CsNaO2Cl (Cm)

CsNaO2Cl was modelled from CsRbO2Cl (Cm) by replacing Rb by Na.

We optimised the atoms and lattice with plane-wave r2SCAN in our DFT code, keeping the symmetry. For comparison we relaxed it with PBEsol (our DFT code) and the machine-learned potential SevenNet-0.

Computing times, on virtual CPUs of a shared AMD EPYC server
Method | k-points | One run
r2SCAN (our DFT code) | 10×10×5 | 80 s on 1 CPU
PBEsol (our DFT code) | 10×10×5 | 48 s on 1 CPU
LAK (VASP) | 10×10×5 | not given
SevenNet-0 | n/a | under 1 s on 1 CPU
One run is the wall time to compute the 5-atom cell from scratch, at fixed geometry with those k-points, plus any analysis of its bands, orbitals and charges, which differs between methods.

A machine-learned potential finds that this structure, once disturbed, distorts and gains at least 9 meV per atom. The density of states is a broadened average over interpolated bands, and can be 20% or more from the value at the Fermi level itself.

The crystal is monoclinic (Cm). Its primitive cell in extended XYZ format, in Å:
5
Lattice="3.5104 -2.1669 -0.0018 3.5104 2.1669 -0.0018 -2.0497 0 7.4913" pbc="T T T"
O -0.02 0.668 5.383
O -0.02 -0.668 5.383
Cl 4.596 0 2.438
Na 2.122 0 3.961
Cs 0.019 0 0.065

Property | Method and value
Formation energy (eV/atom) | r2SCAN gives −1.256, PBEsol gives −1.186, SevenNet-0 gives −1.257
Volume per atom (Å³) | r2SCAN gives 22.79, PBEsol gives 22.53, SevenNet-0 gives 23.78
Bulk modulus (GPa) | PBEsol gives 20, SevenNet-0 gives 18
Density of states at E_F (states/eV per atom) | r2SCAN gives 1.58, PBEsol gives 1.58
Shear modulus (GPa) | PBEsol gives 7, SevenNet-0 gives 9
Debye temperature from elasticity (K) | PBEsol gives 178, SevenNet-0 gives 193
Highest phonon at Γ (cm⁻¹) | r2SCAN gives 1192, PBEsol gives 1179, SevenNet-0 gives 1154

It has no band gap in r2SCAN, and the states at the Fermi level are mainly O p. Local-orbital PBEsol in the program CP2K has no result, as it failed a test of convergence. The hybrid HSE06 in our DFT code has no result, as it relaxes the crystal to another structure.

At 0 K, r2SCAN finds no imaginary vibration at the zone centre.